Relaxed structures: GeSiCSn

A uniaxial stress strained GeSiCSn along [001]. Positive strain is tensile. Indices refer to the conventional cell of the ordered crystal (Cm). The atoms and the rest of the lattice relaxed, so that the only stress is the imposed one.

GeSiCSn (Cm), unstable to distortion according to a learned potential, relaxed in PBE (VASP):
{"group": "Cm", "cell": {"a": 13.576, "b": 3.153, "c": 7.239, "beta": 103.57}, "sites": [["C", "2a", 0.2843, 0, 0.7751], ["C", "2a", 0.4637, 0.5, 0.0377], ["Ge", "2a", 0.0107, 0.5, 0.4733], ["Ge", "2a", 0.2082, 0.5, 0.1515], ["Si", "2a", 0.0229, 0.5, 0.1394], ["Si", "2a", 0.3325, 0.5, 0.9037], ["Sn", "2a", 0.1149, 0, 0.7858], ["Sn", "2a", 0.3128, 0, 0.4835]]}

GeSiCSn (Cm), +0.5% uniaxial strain along [001], relaxed in PBE (VASP):
{"group": "Cm", "cell": {"a": 13.563, "b": 3.15, "c": 7.274, "beta": 103.62}, "sites": [["C", "2a", 0.2845, 0, 0.7749], ["C", "2a", 0.4635, 0.5, 0.0386], ["Ge", "2a", 0.0108, 0.5, 0.4729], ["Ge", "2a", 0.2082, 0.5, 0.1514], ["Si", "2a", 0.0228, 0.5, 0.1399], ["Si", "2a", 0.3327, 0.5, 0.9029], ["Sn", "2a", 0.1149, 0, 0.7856], ["Sn", "2a", 0.3126, 0, 0.4837]]}

GeSiCSn (Cm), +1% uniaxial strain along [001], relaxed in PBE (VASP):
{"group": "Cm", "cell": {"a": 13.553, "b": 3.148, "c": 7.31, "beta": 103.67}, "sites": [["C", "2a", 0.2848, 0, 0.7747], ["C", "2a", 0.4632, 0.5, 0.0398], ["Ge", "2a", 0.011, 0.5, 0.4727], ["Ge", "2a", 0.2081, 0.5, 0.1511], ["Si", "2a", 0.0226, 0.5, 0.1406], ["Si", "2a", 0.333, 0.5, 0.9019], ["Sn", "2a", 0.115, 0, 0.7854], ["Sn", "2a", 0.3124, 0, 0.4839]]}

GeSiCSn (Cm), +1.5% uniaxial strain along [001], relaxed in PBE (VASP):
{"group": "Cm", "cell": {"a": 13.544, "b": 3.146, "c": 7.346, "beta": 103.72}, "sites": [["C", "2a", 0.2851, 0, 0.7743], ["C", "2a", 0.4629, 0.5, 0.041], ["Ge", "2a", 0.0111, 0.5, 0.4725], ["Ge", "2a", 0.2079, 0.5, 0.1508], ["Si", "2a", 0.0224, 0.5, 0.1413], ["Si", "2a", 0.3333, 0.5, 0.9009], ["Sn", "2a", 0.1152, 0, 0.7851], ["Sn", "2a", 0.3122, 0, 0.4841]]}

GeSiCSn (Cm), +1.5% uniaxial strain along [001], other dimensions held, relaxed in PBE (VASP):
{"group": "Cm", "cell": {"a": 13.589, "b": 3.153, "c": 7.346, "beta": 103.78}, "sites": [["C", "2a", 0.2854, 0, 0.7745], ["C", "2a", 0.4625, 0.5, 0.0417], ["Ge", "2a", 0.011, 0.5, 0.4729], ["Ge", "2a", 0.2072, 0.5, 0.1503], ["Si", "2a", 0.0221, 0.5, 0.1412], ["Si", "2a", 0.3335, 0.5, 0.9007], ["Sn", "2a", 0.116, 0, 0.7848], ["Sn", "2a", 0.3123, 0, 0.4839]]}
